Crystal record: SnHfO2S (P4/mmm)

This crystal was built from PbZrO2S (P4/mmm; itself made from PbZrO3 by substitution) by replacing Zr by Hf, then replacing Pb by Sn.

Method
Our DFT code relaxed the cell in PBE, with our DFT code's soft PAW datasets, plane waves to 420 eV, Gaussian smearing of 0.02 eV. That geometry also served for the hybrid HSE06@PBE (GPAW). A copy was also relaxed with the machine-learned potential MACE-MPA-0.

Computing times, on virtual CPUs of a shared Intel Xeon (Granite Rapids) server
Method | k-points | One run
PBE (our DFT code) | 7×7×5 | 8.2 s on 1 CPU
r2SCAN (our DFT code) | 7×7×5 | 14 s on 1 CPU
HSE06@PBE (GPAW) | 4×4×3 | not given
MACE-MPA-0 | n/a | under 1 s on 1 CPU
One run is the wall time to compute the 5-atom cell from scratch, at fixed geometry with those k-points, plus any analysis of its bands, orbitals and charges, which differs between methods.

A machine-learned potential finds that this structure, once disturbed, distorts and gains at least 138 meV per atom. The formation energy's elemental references include the S8 molecule.

Structure
data_SnHfO2S
_symmetry_space_group_name_H-M 'P4/mmm'
_symmetry_Int_Tables_number 123
_cell_length_a 4.107
_cell_length_b 4.107
_cell_length_c 5.212
_cell_angle_alpha 90
_cell_angle_beta 90
_cell_angle_gamma 90
loop_
_atom_site_label
_atom_site_fract_x
_atom_site_fract_y
_atom_site_fract_z
O1 0 0.5 0
S1 0 0 0.5
Hf1 0 0 0
Sn1 0.5 0.5 0.5

Hf has 4 O at 2.05 and 2 S at 2.61 Å; Sn has 4 S at 2.90 Å.

Stability
At 0 K, PBE finds it unstable, with imaginary vibration at the zone centre (down to 182i cm⁻¹).

Properties
Band gap (eV): PBE gives 0.83, HSE06@PBE gives 1.36
Formation energy (eV/atom): PBE gives −1.881, MACE-MPA-0 gives −2.048
Volume per atom (Å³): PBE gives 17.59, MACE-MPA-0 gives 17.51
Bulk modulus (GPa): PBE gives 116, MACE-MPA-0 gives 115
Harmonic-mean electron mass (m_e): PBE gives 0.144
Harmonic-mean hole mass (m_e): PBE gives 0.14

In PBE the gap is direct; the valence edge is mainly S p and Sn s; the conduction edge is mainly Sn p.